Computed properties of Cd3SiO (Pm-3m)

This crystal was built from Ba3SiO (Pm-3m) by replacing Ba by Cd.

We optimised the atoms and lattice with plane-wave PBE in Quantum ESPRESSO, keeping the symmetry. For comparison we relaxed it with the machine-learned potential SevenNet-l3i5, r2SCAN (VASP) and PBEsol (VASP).

Computing times, on virtual CPUs of a shared server
Method | k-points | One run
PBE (Quantum ESPRESSO) | 7×7×7 | 73 s on 1 CPU
PBEsol (VASP) | 7×7×7 | not given
r2SCAN (VASP) | 7×7×7 | not given
SevenNet-l3i5 | n/a | under 1 s on 1 CPU
One run is the wall time to compute the 5-atom cell from scratch, at fixed geometry with those k-points, plus any analysis of its bands, orbitals and charges, which differs between methods.

A machine-learned potential finds that this structure, once disturbed, distorts and gains at least 232 meV per atom. The density of states is a broadened average over interpolated bands, and can be 20% or more from the value at the Fermi level itself. In a related crystal, the density of states at E_F still moved on a denser k-mesh.

Property | Method and value
Formation energy (eV/atom) | PBE gives 0.081, SevenNet-l3i5 gives −0.005, r2SCAN gives 0.011, PBEsol gives 0.048
Volume per atom (Å³) | PBE gives 19.57, SevenNet-l3i5 gives 19.01, r2SCAN gives 18.94, PBEsol gives 18.58
Bulk modulus (GPa) | SevenNet-l3i5 gives 65
Density of states at E_F (states/eV per atom) | PBE gives 0.41, r2SCAN gives 0.33, PBEsol gives 0.40
Highest phonon at Γ (cm⁻¹) | PBE gives 315, SevenNet-l3i5 gives 366, PBEsol gives 356

It has no band gap in PBE.

At 0 K, PBE finds it unstable, with imaginary vibration at the zone centre (down to 87i cm⁻¹). In PBE it is unstable against its elements.

data_Cd3SiO
_symmetry_space_group_name_H-M 'Pm-3m'
_symmetry_Int_Tables_number 221
_cell_length_a 4.608
_cell_length_b 4.608
_cell_length_c 4.608
_cell_angle_alpha 90
_cell_angle_beta 90
_cell_angle_gamma 90
loop_
_atom_site_label
_atom_site_fract_x
_atom_site_fract_y
_atom_site_fract_z
O1 0.5 0.5 0.5
Si1 0 0 0
Cd1 0 0.5 0.5